Relaxed structures: La6TaO12

One point defect at a time was put into La6TaO12: O vacancy (next to 4 La); Cu interstitial. The perfect cell has 38 atoms. Its lattice was held, and the atoms relaxed.

A neutral O vacancy (next to 4 La) in La6TaO12 (R-3), 38-atom cell, relaxed in r2SCAN:
37
Lattice="0 -5.9663 -6.6111 5.1669 -2.9831 6.6111 -5.1669 -2.9831 6.6111" pbc="T T T"
O 1.369 -7.66 -2.606
O 0.607 -3.949 -2.454
O -2.139 -6.155 -2.433
O -0.777 -8.003 -0.673
O 2.188 -5.605 -0.685
La 1.587 -7.799 -0.168
La -2.537 -6.642 -0.068
La 0.912 -3.65 -0.091
O 3.988 -7.679 1.017
O -0.558 -1.685 1.033
O -3.529 -8.592 1.08
O 1.138 -7.238 2.214
O 0.515 -4.339 2.222
O -1.712 -6.334 2.276
La 0.814 -9.594 3.186
La 3.527 -7.064 3.235
La -3.568 -4.839 3.159
La 2.78 -3.41 3.16
Ta -0.003 -5.964 3.311
La -2.798 -8.502 3.486
La -0.821 -2.285 3.495
O 1.728 -5.645 4.348
O -0.521 -7.603 4.36
O -1.117 -4.687 4.383
O 0.508 -10.35 5.535
O 3.484 -3.385 5.535
O -3.992 -4.279 5.572
Ta 5.144 -3.043 6.578
La -0.764 -8.236 6.701
La 2.374 -5.427 6.786
La -1.554 -4.11 6.78
O 1.568 -7.627 7.173
O -2.188 -6.294 7.28
O 0.827 -3.966 7.304
O -0.717 -7.96 9.118
O -1.363 -4.242 9.223
O 2.152 -5.613 9.253

A neutral O vacancy (next to 4 La) in La6TaO12 (R-3), 38-atom cell, relaxed in PBEsol:
37
Lattice="0 -5.9142 -6.5615 5.1219 -2.9571 6.5615 -5.1219 -2.9571 6.5615" pbc="T T T"
O 1.362 -7.588 -2.581
O -2.121 -6.113 -2.418
O 0.605 -3.909 -2.442
O -0.765 -7.935 -0.672
O 2.163 -5.548 -0.684
La 1.576 -7.733 -0.169
La -2.516 -6.582 -0.073
La 0.9 -3.615 -0.095
O 3.949 -7.594 1.007
O -0.558 -1.683 1.03
O -3.481 -8.516 1.07
O 1.141 -7.185 2.198
O 0.523 -4.283 2.21
O -1.707 -6.279 2.253
La -3.535 -4.801 3.13
La 2.751 -3.381 3.134
La 0.807 -9.509 3.156
La 3.495 -7 3.218
Ta -0.002 -5.911 3.287
La -2.769 -8.426 3.461
La -0.815 -2.267 3.472
O -0.524 -7.552 4.325
O 1.727 -5.6 4.323
O -1.121 -4.633 4.349
O 0.51 -10.251 5.487
O -3.95 -4.26 5.53
O 3.432 -3.358 5.499
Ta 5.099 -3.016 6.53
La -0.761 -8.167 6.656
La 2.358 -5.379 6.743
La -1.545 -4.074 6.731
O 1.548 -7.56 7.129
O -2.166 -6.246 7.231
O 0.812 -3.925 7.255
O -0.711 -7.895 9.051
O -1.358 -4.21 9.149
O 2.133 -5.559 9.174

A neutral Cu interstitial in La6TaO12 (R-3), 38-atom cell, spin-polarized, relaxed in r2SCAN:
39
Lattice="0 -5.9663 -6.6111 5.1669 -2.9831 6.6111 -5.1669 -2.9831 6.6111" pbc="T T T"
O 1.28 -7.659 -2.709
O -2.288 -6.308 -2.58
O 0.765 -3.917 -2.576
O -0.789 -7.96 -0.7
O 2.139 -5.616 -0.667
O -1.388 -4.271 -0.667
La 1.541 -7.805 -0.14
La -2.421 -6.384 -0.13
La 0.794 -3.654 -0.133
O -3.481 -8.571 0.999
O 3.987 -7.666 1.044
O -0.287 -1.524 1.251
Cu 1.457 -1.184 2.067
O 1.11 -7.256 2.233
O -1.683 -6.328 2.284
O 0.528 -4.334 2.253
La 0.753 -9.612 3.117
La -3.636 -4.814 3.158
La 2.719 -3.567 3.204
Ta 0.024 -5.94 3.29
La 3.592 -7.145 3.479
La -0.963 -2.323 3.533
La -2.598 -8.216 3.641
O -1.178 -4.682 4.35
O 1.7 -5.594 4.358
O -0.473 -7.531 4.451
O 0.449 -10.275 5.511
O -4.108 -4.218 5.506
O 3.43 -3.409 5.615
Ta -0.071 -11.845 6.494
La -1.534 -4.126 6.666
La -0.846 -8.256 6.843
La 2.336 -5.567 6.769
O 1.341 -7.654 7.332
O 0.74 -3.937 7.313
O -2.2 -6.282 7.366
O -1.674 -4.164 9.135
O -0.809 -8.017 9.246
O 2.066 -5.594 9.194

A neutral Cu interstitial in La6TaO12 (R-3), 38-atom cell, spin-polarized, relaxed in PBEsol:
39
Lattice="0 -5.9142 -6.5615 5.1219 -2.9571 6.5615 -5.1219 -2.9571 6.5615" pbc="T T T"
O 1.284 -7.578 -2.67
O -2.265 -6.259 -2.559
O 0.75 -3.877 -2.549
O -0.777 -7.893 -0.699
O 2.116 -5.558 -0.662
O -1.382 -4.238 -0.669
La 1.533 -7.739 -0.14
La -2.403 -6.327 -0.134
La 0.787 -3.617 -0.135
O -3.435 -8.488 0.998
O 3.941 -7.586 1.036
O -0.302 -1.526 1.235
Cu 1.445 -1.199 2.039
O 1.108 -7.208 2.216
O 0.528 -4.279 2.237
O -1.685 -6.274 2.264
La 0.745 -9.528 3.093
La -3.598 -4.774 3.132
La 2.694 -3.538 3.179
Ta 0.019 -5.892 3.266
La 3.554 -7.078 3.456
La -0.945 -2.301 3.503
La -2.591 -8.158 3.609
O 1.7 -5.549 4.328
O -1.179 -4.63 4.317
O -0.479 -7.478 4.419
O 0.458 -10.162 5.474
O -4.059 -4.19 5.464
O 3.385 -3.38 5.57
Ta -0.068 -11.739 6.445
La -1.527 -4.085 6.618
La 2.32 -5.515 6.722
La -0.841 -8.184 6.791
O 1.333 -7.581 7.28
O -2.183 -6.23 7.318
O 0.73 -3.899 7.261
O 2.051 -5.54 9.122
O -1.643 -4.142 9.069
O -0.795 -7.951 9.171
